Relaxed structures: PbSnSTe

One point defect at a time was put into PbSnSTe: S vacancy; Sn vacancy; Te vacancy. The perfect cell has 28 atoms. Its lattice was held, and the atoms relaxed.

A neutral S vacancy in PbSnSTe (R3m), 28-atom cell, relaxed in PBE (VASP):
{"group": "R3", "cell": {"a": 11.609, "c": 21.6}, "sites": [["Pb", "3a", 0, 0, 0.9025], ["Pb", "9b", 0.0422, 0.2301, 0.5723], ["Pb", "9b", 0.1459, 0.7178, 0.9029], ["S", "9b", 0.0472, 0.2384, 0.31], ["S", "9b", 0.1425, 0.716, 0.6445], ["Sn", "3a", 0, 0, 0.3855], ["Sn", "9b", 0.0481, 0.2399, 0.0523], ["Sn", "9b", 0.136, 0.7068, 0.384], ["Te", "3a", 0, 0, 0.1388], ["Te", "9b", 0.0439, 0.2364, 0.806], ["Te", "9b", 0.141, 0.7107, 0.1384]]}

A neutral Sn vacancy in PbSnSTe (R3m), 28-atom cell, relaxed in PBE (VASP):
{"group": "R3", "cell": {"a": 11.609, "c": 21.6}, "sites": [["Pb", "3a", 0, 0, 0.1904], ["Pb", "9b", 0.0491, 0.2371, 0.857], ["Pb", "9b", 0.1298, 0.6982, 0.1857], ["S", "3a", 0, 0, 0.9323], ["S", "9b", 0.0674, 0.4689, 0.2639], ["S", "9b", 0.1344, 0.7104, 0.9278], ["Sn", "9b", 0.0533, 0.2457, 0.3392], ["Sn", "9b", 0.1435, 0.7217, 0.6725], ["Te", "3a", 0, 0, 0.4198], ["Te", "9b", 0.0437, 0.2371, 0.0926], ["Te", "9b", 0.1449, 0.7173, 0.4228]]}

A neutral Te vacancy in PbSnSTe (R3m), 28-atom cell, spin-polarized, relaxed in PBE (VASP):
{"group": "R3", "cell": {"a": 11.609, "c": 21.6}, "sites": [["Pb", "3a", 0, 0, 0.7544], ["Pb", "9b", 0.0549, 0.2404, 0.425], ["Pb", "9b", 0.1578, 0.7114, 0.759], ["S", "3a", 0, 0, 0.5043], ["S", "9b", 0.0263, 0.2526, 0.1742], ["S", "9b", 0.1029, 0.694, 0.4983], ["Sn", "3a", 0, 0, 0.2447], ["Sn", "9b", 0.0555, 0.233, 0.905], ["Sn", "9b", 0.1472, 0.718, 0.2424], ["Te", "9b", 0.0596, 0.2468, 0.6684], ["Te", "9b", 0.1471, 0.7231, 0.9948]]}
